Relaxed structures: Mn5FeSn2

Biaxial strain was applied to Mn5FeSn2 in the (010) plane. Positive strain is tensile. Indices refer to the conventional cell of the ordered crystal (Amm2). On the hexagonal axes of the simpler crystal in which Mn and Fe aren't told apart, (010) is of the type {11-20}. The atoms and the rest of the lattice relaxed, so that the only stress is the imposed one.

Mn5FeSn2 (Amm2), -2.4% biaxial strain in the (010) plane, spin-polarized, relaxed in PBE:
{"group": "Amm2", "cell": {"a": 4.198, "b": 5.572, "c": 9.19}, "sites": [["Fe", "2b", 0.5, 0, 0.8496], ["Mn", "2a", 0, 0, 0.1513], ["Mn", "4d", 0, 0.2223, 0.9226], ["Mn", "4e", 0.5, 0.2234, 0.0771], ["Sn", "2a", 0, 0, 0.6628], ["Sn", "2b", 0.5, 0, 0.337]]}

Mn5FeSn2 (Amm2), -1.2% biaxial strain in the (010) plane, spin-polarized, relaxed in PBE:
{"group": "Amm2", "cell": {"a": 4.249, "b": 5.505, "c": 9.303}, "sites": [["Fe", "2b", 0.5, 0, 0.8492], ["Mn", "2a", 0, 0, 0.1523], ["Mn", "4d", 0, 0.2235, 0.924], ["Mn", "4e", 0.5, 0.2242, 0.0755], ["Sn", "2a", 0, 0, 0.6647], ["Sn", "2b", 0.5, 0, 0.3349]]}

Mn5FeSn2 (Amm2), +1.2% biaxial strain in the (010) plane, spin-polarized, relaxed in PBE:
{"group": "Amm2", "cell": {"a": 4.353, "b": 5.406, "c": 9.529}, "sites": [["Fe", "2b", 0.5, 0, 0.8512], ["Mn", "2a", 0, 0, 0.1522], ["Mn", "4d", 0, 0.227, 0.9259], ["Mn", "4e", 0.5, 0.2266, 0.0728], ["Sn", "2a", 0, 0, 0.6684], ["Sn", "2b", 0.5, 0, 0.3307]]}

Mn5FeSn2 (Amm2), +2.4% biaxial strain in the (010) plane, spin-polarized, relaxed in PBE:
{"group": "Amm2", "cell": {"a": 4.404, "b": 5.367, "c": 9.642}, "sites": [["Fe", "2b", 0.5, 0, 0.8528], ["Mn", "2a", 0, 0, 0.1515], ["Mn", "4d", 0, 0.2286, 0.9267], ["Mn", "4e", 0.5, 0.2279, 0.0718], ["Sn", "2a", 0, 0, 0.6699], ["Sn", "2b", 0.5, 0, 0.3288]]}

Mn5FeSn2 (Amm2), +2.4% biaxial strain in the (010) plane, other dimensions held, spin-polarized, relaxed in PBE:
{"group": "Amm2", "cell": {"a": 4.404, "b": 5.452, "c": 9.642}, "sites": [["Fe", "2b", 0.5, 0, 0.8524], ["Mn", "2a", 0, 0, 0.1522], ["Mn", "4d", 0, 0.2259, 0.9265], ["Mn", "4e", 0.5, 0.2249, 0.0718], ["Sn", "2a", 0, 0, 0.6682], ["Sn", "2b", 0.5, 0, 0.3305]]}
